Relaxed structures: UGe3

In UGe3, every Ge atom was replaced by Si or In. Each began in the structure of UGe3, and the atoms and the lattice relaxed within its symmetry.

UGe3 (Pm-3m), relaxed in rVV10 (our DFT code):
{"group": "Pm-3m", "cell": {"a": 4.256}, "sites": [["Ge", "3c", 0, 0.5, 0.5], ["U", "1a", 0, 0, 0]]}

UGe3 (Pm-3m), relaxed in TM (VASP):
{"group": "Pm-3m", "cell": {"a": 4.128}, "sites": [["Ge", "3c", 0, 0.5, 0.5], ["U", "1a", 0, 0, 0]]}

UGe3 (Pm-3m), relaxed in HISS (our DFT code):
{"group": "Pm-3m", "cell": {"a": 4.143}, "sites": [["Ge", "3c", 0, 0.5, 0.5], ["U", "1a", 0, 0, 0]]}

UGe3 (Pm-3m), relaxed in HSE06 (our DFT code):
{"group": "Pm-3m", "cell": {"a": 4.156}, "sites": [["Ge", "3c", 0, 0.5, 0.5], ["U", "1a", 0, 0, 0]]}

USi3 (Pm-3m), relaxed in rVV10 (our DFT code):
{"group": "Pm-3m", "cell": {"a": 4.053}, "sites": [["Si", "3c", 0, 0.5, 0.5], ["U", "1a", 0, 0, 0]]}

UIn3 (Pm-3m), spin-polarized, not the ground state, relaxed in rVV10 (our DFT code):
{"group": "Pm-3m", "cell": {"a": 4.687}, "sites": [["In", "3c", 0, 0.5, 0.5], ["U", "1a", 0, 0, 0]]}

UIn3 (Pm-3m), spin-polarized, not the ground state, relaxed in r2SCAN (our DFT code):
{"group": "Pm-3m", "cell": {"a": 4.646}, "sites": [["In", "3c", 0, 0.5, 0.5], ["U", "1a", 0, 0, 0]]}

UIn3 (Pm-3m), spin-polarized, not the ground state, relaxed in TM (VASP):
{"group": "Pm-3m", "cell": {"a": 4.578}, "sites": [["In", "3c", 0, 0.5, 0.5], ["U", "1a", 0, 0, 0]]}

UIn3 (Pm-3m), spin-polarized, not the ground state, relaxed in HISS (our DFT code):
{"group": "Pm-3m", "cell": {"a": 4.655}, "sites": [["In", "3c", 0, 0.5, 0.5], ["U", "1a", 0, 0, 0]]}

UIn3 (Pm-3m), spin-polarized, not the ground state, relaxed in HSE06 (our DFT code):
{"group": "Pm-3m", "cell": {"a": 4.653}, "sites": [["In", "3c", 0, 0.5, 0.5], ["U", "1a", 0, 0, 0]]}
